Relaxed structures: Fe7Ga3

Films of Fe7Ga3 were cut with (100) or (110) faces. Each has the bulk's composition, and bare surfaces. Indices refer to the conventional cell of the ordered crystal (C2/m). On the cubic axes of the simpler crystal in which Fe and Ga aren't told apart, (100) is of the type {110} and (110) is of the type {511}. The in-plane lattice was held at the bulk's, and all atoms relaxed.

The (100) surface of Fe7Ga3 (C2/m), 12.7 Å film, spin-polarized, relaxed in r2SCAN:
20
Lattice="5.1789 0.0008 0 -0.0006 3.6948 0 0 0 24.372" pbc="T T F"
Ga 3.655 1.848 6.4
Fe 1.065 1.848 6.518
Fe 2.366 0.001 7.66
Fe 4.947 0.001 7.659
Ga 1.117 1.848 9.004
Fe 3.708 1.848 8.986
Fe 5.011 0.001 10.239
Fe 2.452 0.001 10.25
Fe 1.079 1.848 11.528
Ga 3.729 1.848 11.523
Ga 2.147 0.001 12.849
Fe 4.797 0.001 12.844
Fe 0.865 1.848 14.133
Fe 3.424 1.848 14.122
Fe 2.168 0.001 15.386
Ga 4.759 0.001 15.368
Fe 0.929 1.848 16.713
Fe 3.51 1.848 16.712
Fe 4.811 0.001 17.854
Ga 2.221 0.001 17.972

The (100) surface of Fe7Ga3 (C2/m), 12.7 Å film, spin-polarized, relaxed in PBEsol:
20
Lattice="5.0985 0.001 0 -0.0004 3.6397 0 0 0 24.372" pbc="T T F"
Ga 3.602 1.821 6.485
Fe 1.053 1.82 6.616
Fe 2.342 0.001 7.718
Fe 4.876 0.001 7.72
Ga 1.105 1.82 9.049
Fe 3.653 1.821 9.029
Fe 2.423 0.001 10.27
Fe 4.938 0.001 10.278
Fe 1.054 1.82 11.544
Ga 3.665 1.821 11.522
Ga 2.12 0.001 12.85
Fe 4.731 0.001 12.828
Fe 0.847 1.82 14.094
Fe 3.362 1.821 14.102
Fe 2.133 0.001 15.343
Ga 4.68 0.001 15.323
Fe 0.909 1.82 16.652
Fe 3.443 1.821 16.654
Fe 4.732 0.001 17.756
Ga 2.183 0.001 17.887

The (110) surface of Fe7Ga3 (C2/m), 10.5 Å film, spin-polarized, relaxed in r2SCAN:
30
Lattice="5.1789 0.0132 0 -1.4773 6.6927 0 0 0 22.7903" pbc="T T F"
Fe 1.375 0.881 6.58
Fe 4.013 0.803 6.671
Ga 3.585 3.247 6.923
Fe 1.019 3.251 7.194
Ga 1.126 5.682 7.73
Fe 3.721 5.599 7.807
Fe 2.576 1.483 8.601
Ga 0.045 1.437 8.669
Fe 2.367 3.949 9.223
Fe -0.24 3.92 9.252
Fe -0.157 6.344 9.924
Fe 2.434 6.383 9.942
Fe 1.137 2.221 10.747
Ga 3.657 2.249 10.73
Ga 1.109 4.662 11.395
Fe 3.699 4.669 11.395
Fe 2.559 0.411 12.043
Ga 0.039 0.383 12.06
Fe -0.215 2.941 12.848
Fe 2.375 2.98 12.866
Fe 2.458 5.405 13.538
Fe -0.148 5.375 13.568
Ga 3.65 1.195 14.122
Fe 1.12 1.149 14.189
Fe 3.676 3.739 14.983
Ga 1.092 3.643 15.06
Fe 1.199 6.074 15.596
Ga 3.812 6.091 15.867
Fe -0.317 1.829 16.119
Fe 2.321 1.75 16.21

The (110) surface of Fe7Ga3 (C2/m), 10.5 Å film, spin-polarized, relaxed in PBEsol:
30
Lattice="5.0985 -0.0013 0 -1.4728 6.5877 0 0 0 22.7903" pbc="T T F"
Fe 1.297 0.834 6.662
Fe 3.916 0.785 6.766
Ga 3.547 3.22 7.044
Fe 1.017 3.137 7.292
Ga 1.088 5.567 7.795
Fe 3.643 5.549 7.89
Fe 2.524 1.444 8.615
Ga 0.03 1.412 8.722
Fe -0.248 3.889 9.281
Fe 2.319 3.877 9.268
Fe -0.156 6.268 9.974
Fe 2.392 6.267 9.967
Ga 3.593 2.212 10.731
Fe 1.116 2.178 10.755
Ga 1.079 4.583 11.395
Fe 3.628 4.583 11.395
Fe 2.515 0.401 12.035
Ga 0.038 0.367 12.059
Fe -0.233 2.899 12.823
Fe 2.314 2.898 12.816
Fe -0.161 5.29 13.522
Fe 2.406 5.278 13.509
Ga 3.601 1.167 14.068
Fe 1.107 1.135 14.175
Fe 3.613 3.616 14.9
Ga 1.07 3.6 14.995
Fe 1.141 6.029 15.499
Ga 3.709 5.945 15.746
Fe -0.285 1.794 16.024
Fe 2.334 1.745 16.128
